Relaxed structures: HfCoSi

One point defect at a time was put into strained HfCoSi: Hf vacancy; Co interstitial. The perfect cell has 24 atoms. Its lattice was held, and the atoms relaxed.

HfCoSi (Imm2), under -0.75% of biaxial strain in the (110) plane (on the ordered crystal's own axes), spin-polarized, relaxed in PBEsol (VASP):
{"group": "Imm2", "cell": {"a": 4.013, "b": 4.078, "c": 5.675}, "sites": [["Co", "2a", 0, 0, 0.0013], ["Hf", "2b", 0, 0.5, 0.2486], ["Si", "2b", 0, 0.5, 0.7501]]}

A neutral Hf vacancy in HfCoSi (Imm2), under -0.75% of biaxial strain in the (110) plane (on the ordered crystal's own axes), 24-atom cell, spin-polarized, relaxed in PBEsol (VASP):
23
Lattice="0 -8.0263 0 -5.6755 -4.0132 4.0781 -5.6755 4.0132 -4.0781" pbc="T T T"
Hf -4.255 -3.904 -2.139
Hf -4.255 -0.11 -2.139
Co -2.847 -6.02 -2.036
Si -7.092 -4.001 -2.024
Si -7.092 -0.012 -2.024
Co -2.269 -2.007 -1.228
Co -5.663 -8.01 0
Si -9.964 -6.02 0
Hf -7.255 -6.02 0
Si -4.248 -6.02 0
Hf -1.306 -6.02 0
Co -5.663 -4.03 0
Co -0.546 -3.245 0
Si -9.909 -2.007 0
Hf -7.095 -2.007 0
Si -4.264 -2.007 0
Co -0.546 -0.768 0
Co -2.269 -2.007 1.228
Si -7.092 -8.038 2.024
Co -2.847 -6.02 2.036
Si -7.092 -4.001 2.024
Hf -4.255 -8.136 2.139
Hf -4.255 -3.904 2.139

A neutral Co interstitial in HfCoSi (Imm2), under -0.75% of biaxial strain in the (110) plane (on the ordered crystal's own axes), 24-atom cell, spin-polarized, relaxed in PBEsol (VASP):
25
Lattice="0 -8.0263 0 -5.6755 -4.0132 4.0781 -5.6755 4.0132 -4.0781" pbc="T T T"
Hf -4.326 -4.013 -2.13
Si -7.095 0 -2.056
Hf -4.251 0 -2.066
Co -2.829 -5.982 -1.997
Si -7.111 -4.013 -2.006
Co -2.829 -2.044 -1.997
Hf -1.361 -6.125 0
Si -9.922 -6 0
Hf -7.116 -6.01 0
Si -4.251 -6.015 0
Co -5.622 -4.013 0
Co -2.848 -4.013 0
Co -0.059 -4.013 0
Si -9.922 -2.027 0
Hf -7.116 -2.017 0
Si -4.251 -2.011 0
Hf -1.361 -1.901 0
Co -11.327 0 0
Co -5.662 0 0
Co -2.829 -5.982 1.997
Si -7.111 -4.013 2.006
Co -2.829 -2.044 1.997
Si -7.095 -8.026 2.056
Hf -4.251 -8.026 2.066
Hf -4.326 -4.013 2.13
